ScHfMo4 (F-43m)

The starting structure is a calculated one from the Alexandria database (agm001184445).

How was it computed?
The geometry is from r2SCAN (our DFT code, 500 eV cutoff) under symmetry constraints. Values from the hybrid HSE06 (our DFT code) follow a separate relaxation.

Computing times, on virtual CPUs of a shared AMD EPYC server
Method | k-points | One run
r2SCAN (our DFT code) | 8×8×8 | 38 s on 1 CPU
MS2 (VASP) | 8×8×8 | not given
HSE06 (our DFT code) | 7×7×7 | 60 s on 6 CPUs
PBEsol+DMFT (w2dynamics) | 14×14×14 | not given
One run is the wall time to compute the 6-atom cell from scratch, at fixed geometry with those k-points, plus any analysis of its bands, orbitals and charges, which differs between methods. DMFT's k-points and times are for primitive cells, which can have fewer atoms, and one run covers its bands and all the iterations of its loop.

The plasma energy is the unscreened one, from the bands' slopes on the Fermi surface, which was sampled on a fine grid of its own, and not on the k-mesh. It is not the plasmon's energy, which is shifted by transitions between bands. Among metals that have been measured, Drude fits to optical data mostly come within 10% of such values for simple and noble metals. They are up to about 40% lower for transition metals and their compounds, and lower still for strongly correlated ones. Spin-orbit coupling can matter with Hf: in tests on metals with 5d elements, it lowered the plasma energy by 5% typically and 17% at most. The resistivity is only the part that phonons cause in a perfect, ordered crystal, by the Boltzmann equation with harmonic phonons and no thermal expansion. In tests, half of 74 compounds measured 1.1 to 2 times r2SCAN's value, or 1.2 to 2.1 times PBEsol's, in part from their defects. A quarter measured more, carbides often several times as much, and a few about a third less than was computed. Spin-orbit coupling is left out, and can matter with Hf: in tests with Ta, W, Re, Ir and Pt, leaving it out put the resistivity 4 to 36% low. HSE06 tends to make a metal's bands too wide and its moments too large, so a GGA is often nearer to measurement.

What does the calculation predict?
Method | Formation energy (eV/atom) | Volume per atom (Å³) | Resistivity from phonons at 300 K (mean over directions), in μΩ cm | Drude plasma energy (mean over directions), in eV
r2SCAN | −0.079 | 17.97 | 18.3 | 5.09
HSE06 | −0.046 | 17.82 | n/a | n/a

It has no band gap in r2SCAN, and the states at the Fermi level are mainly Mo d and Hf d. It has none in HSE06 either. Dynamical mean-field theory (PBEsol+DMFT in w2dynamics; U = 3.2 eV and J = 0.53 eV on Mo d) describes the paramagnet at 600 K. Such results depend on U and J. The paramagnet is a Fermi liquid. It has a mass enhancement of 1.1 and no large unscreened d moment.

What is known of its stability?
At 0 K, r2SCAN finds no imaginary vibration in a supercell of 48 atoms.

Where are the atoms?
The crystal is cubic (F-43m). Its primitive cell in extended XYZ format, in Å:
6
Lattice="0 3.7775 3.7775 3.7775 0 3.7775 3.7775 3.7775 0" pbc="T T T"
Sc 0 0 0
Mo 4.723 2.832 4.723
Mo 4.723 4.723 2.832
Mo 2.832 2.832 2.832
Mo 2.832 4.723 4.723
Hf 5.666 5.666 5.666